LaCr2AlO6 (R3)

This crystal was built from ScCr2AlO6 (R3) by replacing Sc by La.

HSE06: hybrid DFT (our DFT code), gave the structure
r2SCAN: meta-GGA DFT (our DFT code), relaxed for itself
PBEsol+SOC: plane-wave DFT (VASP), at the HSE06 geometry

Computing times, on virtual CPUs of a shared AMD EPYC server
Method | k-points | One run
HSE06 (our DFT code) | 3×3×3 | 70 s on 1 CPU
r2SCAN (our DFT code) | 7×7×7 | 2.1 min on 1 CPU
PBEsol+SOC (VASP) | 7×7×7 | not given
r2SCAN+rVV10 (our DFT code) | 7×7×7 | 78 s on 1 CPU
TASK (VASP) | 7×7×7 | not given
HSEsol (our DFT code) | 3×3×3 | 63 s on 1 CPU
PBEsol+DMFT (w2dynamics) | 8×8×8 | not given
One run is the wall time to compute the 10-atom cell from scratch, at fixed geometry with those k-points, plus any analysis of its bands, orbitals and charges, which differs between methods. Semilocal runs correct the energies, forces and stresses of HSE06 (our DFT code) and HSEsol (our DFT code) for a coarse k-mesh, and a single run's time leaves them out. DMFT's k-points and times are for primitive cells, which can have fewer atoms, and one run covers its bands and all the iterations of its loop.

The HSE06 k-mesh is coarse, which can put its gap about 0.05 eV off. Bulk LaCr2AlO6 was computed with parallel spins. At its relaxed geometry under PBEsol, the lower of two antiparallel starts ends about 35 meV per magnetic atom lower, so the moment, gap and stability given are not the ground state's.

The crystal is trigonal (R3). Its primitive cell in extended XYZ format, in Å:
10
Lattice="-4.557 -1.5036 2.6043 -4.557 3.0072 0 -4.557 -1.5036 -2.6043" pbc="T T T"
O -8.314 1.386 -0.363
O -8.314 -0.379 1.382
O -8.314 -1.007 -1.019
O -6.206 -1.563 0.888
O -6.206 0.013 -1.798
O -6.206 1.551 0.91
Al -6.98 0 0
La -13.214 0 0
Cr -9.736 0 0
Cr -2.74 0 0

La has 3 O at 2.27 Å; Al has 6 O at 1.96 Å; Cr has 6 O at 1.95 to 2.03 Å.

Property | HSE06 | r2SCAN | PBEsol+SOC
Band gap (eV) | 4.01 | 2.14 | 1.07
Formation energy (eV/atom) | −2.757 | −2.877 | n/a
Spin moment per atom (μB) | 0.60 | 0.60 | 0.60
Volume per atom (Å³) | 10.71 | 10.78 | n/a
Bulk modulus (GPa) | 199 | 197 | n/a
Shear modulus (GPa) | 101 | 98 | n/a

Dynamical mean-field theory (PBEsol+DMFT in w2dynamics; U = 5.7 eV and J = 0.7 eV on Cr d; a static U of 8 eV on O p; no 4f states) describes the paramagnet at 600 K. Such results depend on U and J, and a gap is typically 0.6 eV off. The paramagnet is an insulator, whose states are 79% Cr d just below the gap and 86% just above. It has a gap of about 2.8 eV and unscreened d moments of up to 2.9 μB.

At 0 K, PBEsol in our DFT code finds no imaginary vibration at the zone centre.